Relaxed structures: Rb2MnS2

In Rb2MnS2, every Rb atom was replaced by K or Cs. Each began in the structure of Rb2MnS2, and the atoms and the lattice relaxed within its symmetry.

K2MnS2 (Ibam), spin-polarized, not the ground state, relaxed in r2SCAN:
{"group": "Ibam", "cell": {"a": 6.872, "b": 12.663, "c": 6.272}, "sites": [["K", "8j", 0.1586, 0.3527, 0.5], ["Mn", "4a", 0, 0, 0.25], ["S", "8j", 0.1948, 0.1031, 0.5]]}

K2MnS2 (Ibam), spin-polarized, not the ground state, relaxed in PBE:
{"group": "Ibam", "cell": {"a": 6.927, "b": 12.716, "c": 6.3}, "sites": [["K", "8j", 0.1592, 0.3528, 0.5], ["Mn", "4a", 0, 0, 0.25], ["S", "8j", 0.1925, 0.1021, 0.5]]}

K2MnS2 (Ibam), held on the lattice of Rb2MnS2, spin-polarized, relaxed in r2SCAN:
{"group": "Ibam", "cell": {"a": 7.082, "b": 13.246, "c": 6.392}, "sites": [["K", "8j", 0.1656, 0.3534, 0.5], ["Mn", "4a", 0, 0, 0.25], ["S", "8j", 0.1885, 0.1001, 0.5]]}

K2MnS2 (Ibam), held on the lattice of Rb2MnS2, spin-polarized, relaxed in PBE:
{"group": "Ibam", "cell": {"a": 7.145, "b": 13.299, "c": 6.422}, "sites": [["K", "8j", 0.1684, 0.3539, 0.5], ["Mn", "4a", 0, 0, 0.25], ["S", "8j", 0.1856, 0.0991, 0.5]]}
